Crystal record: Ti2SiGe (Pmmm)

The starting structure is that of TiSi (Pmm2), with 1/2 of the Si replaced by Ge in one ordered arrangement.

The geometry is from PBEsol (420 eV cutoff) under symmetry constraints. Values from the machine-learned potential PET-MAD-S 1.6 and r2SCAN+rVV10 follow a separate relaxation.

Computing times, on virtual CPUs of a shared Intel Xeon (Granite Rapids) server
Method | k-points | One run
PBEsol | 10×10×9 | 44 s on 1 CPU
r2SCAN+rVV10 | 10×10×9 | 67 s on 1 CPU
PET-MAD-S 1.6 | n/a | under 1 s on 1 CPU
One run is the wall time to compute the 4-atom cell from scratch, at fixed geometry with those k-points, plus any analysis of its bands, orbitals and charges, which differs between methods.

The density of states is a broadened average over interpolated bands, and can be 20% or more from the value at the Fermi level itself.

data_Ti2SiGe
_symmetry_space_group_name_H-M 'Pmmm'
_symmetry_Int_Tables_number 47
_cell_length_a 3.628
_cell_length_b 3.768
_cell_length_c 4.345
_cell_angle_alpha 90
_cell_angle_beta 90
_cell_angle_gamma 90
loop_
_atom_site_label
_atom_site_fract_x
_atom_site_fract_y
_atom_site_fract_z
Si1 0 0.5 0.5
Ti1 0 0 0
Ti2 0.5 0 0.5
Ge1 0.5 0.5 0

Property | Method and value
Formation energy (eV/atom) | PBEsol gives −0.568, PET-MAD-S 1.6 gives −0.507, r2SCAN+rVV10 gives −0.521
Bulk modulus (GPa) | PET-MAD-S 1.6 gives 125
Density of states within 0.4 eV of E_F (states/eV per atom) | PBEsol gives 0.63, r2SCAN+rVV10 gives 0.56

At 0 K, PBEsol finds it unstable against strain.